Relaxed structures: LiIrIn2

In LiIrIn2, every Ir atom was replaced by Ru or Rh. Each began in the structure of LiIrIn2, and the atoms and the lattice relaxed within its symmetry.

LiIrIn2 (Fm-3m), relaxed in rev-vdW-DF2 (CP2K):
{"group": "Fm-3m", "cell": {"a": 6.532}, "sites": [["In", "8c", 0.25, 0.25, 0.25], ["Ir", "4a", 0, 0, 0], ["Li", "4b", 0, 0, 0.5]]}

LiRhIn2 (Fm-3m), relaxed in LDA (Quantum ESPRESSO):
{"group": "Fm-3m", "cell": {"a": 6.339}, "sites": [["In", "8c", 0.25, 0.25, 0.25], ["Li", "4b", 0, 0, 0.5], ["Rh", "4a", 0, 0, 0]]}

LiRhIn2 (Fm-3m), relaxed in rev-vdW-DF2 (CP2K):
{"group": "Fm-3m", "cell": {"a": 6.524}, "sites": [["In", "8c", 0.25, 0.25, 0.25], ["Li", "4b", 0, 0, 0.5], ["Rh", "4a", 0, 0, 0]]}
